Crystal record: PbSnZn2Te4 (P3m1)

This crystal was built from PbCdZn2Se4 (P3m1; itself made from CdSe by substitution) by replacing Cd by Be, then replacing Se by Te, then replacing Be by Sn.

Method
We optimised the atoms and lattice with plane-wave HSE06 in VASP, keeping the symmetry. For comparison we relaxed it with r2SCAN (VASP) and the machine-learned potential PET-MAD-S 1.6.

Computing times, on virtual CPUs of a shared Intel Xeon server
Method | k-points | One run
HSE06 (VASP) | 3×3×1 | not given
r2SCAN (VASP) | 7×7×2 | not given
r2SCAN+D3(BJ) (GPAW) | 7×7×2 | 10 min on 4 CPUs
HSE12 (VASP) | 4×4×1 | not given
PET-MAD-S 1.6 | n/a | under 1 s on 1 CPU
One run is the wall time to compute the 8-atom cell from scratch, at fixed geometry with those k-points, plus any analysis of its bands, orbitals and charges, which differs between methods. Semilocal runs correct the energies, forces and stresses of HSE06 (VASP) and HSE12 (VASP) for a coarse k-mesh, and a single run's time leaves them out.

A machine-learned potential finds that this structure, once disturbed, distorts and gains at least 68 meV per atom. Spin-orbit coupling is left out of the properties listed below, though the crystal holds Pb and Te. Optical values are for the mean permittivity over polarisations, from direct transitions, broadened by 0.1 eV or more, and lack excitons, local fields and phonons. They have a k-mesh of their own (10×10×4), which can leave them a few per cent off. For HSE06 they come from its own bands, often on a coarser mesh. In tests on transparent crystals, the index at 589 nm was typically 11% too high in PBEsol and 6% too high in r2SCAN, and 3 or 4% off with the hybrid HSE06. In tests on known crystals, the index and extinction at 193 nm were typically 0.1 off, and at times 0.6. A method whose gap is too narrow can find absorption in a crystal that is really transparent at that wavelength. The HSE06 k-mesh is coarse, which can put its gap about 0.1 eV off.

Structure
Trigonal, P3m1 (No. 156), with a = 4.375 Å, c = 17.576 Å
Zn 1b (1/3, 2/3, 0.2769), 1a (0, 0, 0.4790)
Te 1b (1/3, 2/3, 0.4372), 1a (0, 0, 0.2319), 1b (1/3, 2/3, 0.9310), 1a (0, 0, 0.6394)
Sn 1b (1/3, 2/3, 0.7300)
Pb 1a (0, 0, 0.0263)

Properties
Property | HSE06 | r2SCAN | PET-MAD-S 1.6
Band gap (eV) | 0.81 | 0.49 | n/a
Formation energy (eV/atom) | −0.362 | −0.342 | −0.367
Volume per atom (Å³) | 36.42 | 36.10 | 36.01
Reflectance at 589 nm (%) | 26.3 | 34.2 | n/a
Refractive index at 589 nm | 3.07 | 3.68 | n/a
Extinction coefficient at 193 nm | 2.18 | 1.92 | n/a

In HSE06 the gap is indirect. LDA in the program GPAW disagrees on the band gap, giving 0.12 eV. PBEsol in the program VASP disagrees on the formation energy, giving −0.208 eV/atom.

Stability
At 0 K, PBEsol in the program VASP finds a vibration that is very soft or unstable.